Al2TaAsO8 (Cmmm)

Al2TaAsO8 was built from Ga2TaSbO8 (Cmmm) by replacing Sb by As, then replacing Ga by Al.

How was it computed?
Structure relaxed by r2SCAN in our DFT code. Relaxed separately: the hybrid HSE06 (our DFT code) and PBEsol (our DFT code).

Computing times, on virtual CPUs of a shared AMD EPYC server
Method | k-points | One run
r2SCAN (our DFT code) | 6×6×4 | 30 s on 1 CPU
PBEsol (our DFT code) | 6×6×4 | 24 s on 1 CPU
HSE06 (our DFT code) | 4×4×3 | 55 s on 1 CPU
HISS (our DFT code) | 4×4×3 | 57 s on 1 CPU
RPA@r2SCAN (VASP) | n/a | not given
One run is the wall time to compute the 12-atom cell from scratch, at fixed geometry with those k-points, plus any analysis of its bands, orbitals and charges, which differs between methods. Semilocal runs correct the energies, forces and stresses of HSE06 (our DFT code) and HISS (our DFT code) for a coarse k-mesh, and a single run's time leaves them out. The RPA's time for a cell covers about twenty starts of its program, on the primitive cell and several k-meshes, which count as one run.

The HSE06 k-mesh is coarse, which can put its gap about 0.05 eV off.

What does the calculation predict?
Property | r2SCAN | HSE06 | PBEsol
Band gap (eV) | 1.75 | 3.02 | 1.09
Formation energy (eV/atom) | −2.614 | −2.469 | −2.455
Volume per atom (Å³) | 9.63 | 9.58 | 9.68
Bulk modulus (GPa) | n/a | 239 | 224
Harmonic-mean electron mass (m_e) | 0.647 | 0.648 | 0.590
Harmonic-mean hole mass (m_e) | 1.63 | 1.56 | 1.61

In r2SCAN the gap is indirect; the valence edge is mainly O p; the conduction edge is mainly Ta d and As s. The hybrid HISS in our DFT code disagrees on the band gap, giving 4.05 eV.

What is known of its stability?
At 0 K, r2SCAN finds it unstable, with imaginary vibration at the zone centre (down to 54i cm⁻¹), though the hybrid HISS in our DFT code finds no imaginary vibration at the zone centre. The RPA's numerical error is about 5 meV per atom in a crystal with a clear gap and 15 in one without, or at times three times that, so it doesn't resolve smaller differences. In RPA@r2SCAN (VASP), at the r2SCAN geometry, this crystal's formation energy from the elements is −2.673 eV/atom.

Where are the atoms?
The crystal is orthorhombic, Cmmm (No. 65), with a = 6.203 Å, b = 6.358 Å, c = 5.858 Å. Its sites are O 4g (0.188, 0, 0), 4h (0.204, 0, 1/2), 8n (0, 0.304, 0.266); Al 4k (0, 0, 0.256); As 2c (0, 1/2, 1/2); Ta 2b (0, 1/2, 0). Ta has 6 O at 1.94 to 1.99 Å; Al has 6 O at 1.90 to 1.94 Å; As has 6 O at 1.83 to 1.85 Å.